Relaxed structures: SnC

Films of SnC with (001) faces were cut to different thicknesses. Each has the bulk's composition, and bare surfaces. The in-plane lattice was held at the bulk's, and all atoms relaxed.

SnC (Fm-3m), relaxed in PBEsol (GPAW):
{"group": "Fm-3m", "cell": {"a": 4.734}, "sites": [["C", "4b", 0, 0, 0.5], ["Sn", "4a", 0, 0, 0]]}

The (001) surface of SnC (Fm-3m), 4.7 Å film, relaxed in PBEsol (GPAW):
4
Lattice="3.3477 0 0 0 3.3477 0 0 0 15.3721" pbc="T T F"
C 0 0 6.543
Sn 1.674 1.674 6.518
C 1.674 1.674 8.829
Sn 0 0 8.855

The (001) surface of SnC (Fm-3m), 7.1 Å film, relaxed in PBEsol (GPAW):
6
Lattice="3.3477 0 0 0 3.3477 0 0 0 17.7442" pbc="T T F"
Sn 1.674 1.674 6.516
C 0 0 6.554
Sn 0 0 8.872
C 1.674 1.674 8.872
C 0 0 11.19
Sn 1.674 1.674 11.228

The (001) surface of SnC (Fm-3m), 9.5 Å film, relaxed in PBEsol (GPAW):
8
Lattice="3.3477 0 0 0 3.3477 0 0 0 20.1164" pbc="T T F"
Sn 1.674 1.674 6.529
C 0 0 6.56
Sn 0 0 8.873
C 1.674 1.674 8.883
C 0 0 11.233
Sn 1.674 1.674 11.243
Sn 0 0 13.587
C 1.674 1.674 13.556

The (001) surface of SnC (Fm-3m), 11.9 Å film, relaxed in PBEsol (GPAW):
10
Lattice="3.3477 0 0 0 3.3477 0 0 0 22.4885" pbc="T T F"
Sn 1.674 1.674 6.529
C 0 0 6.571
Sn 0 0 8.888
C 1.674 1.674 8.908
C 0 0 11.244
Sn 1.674 1.674 11.244
Sn 0 0 13.601
C 1.674 1.674 13.58
C 0 0 15.918
Sn 1.674 1.674 15.96
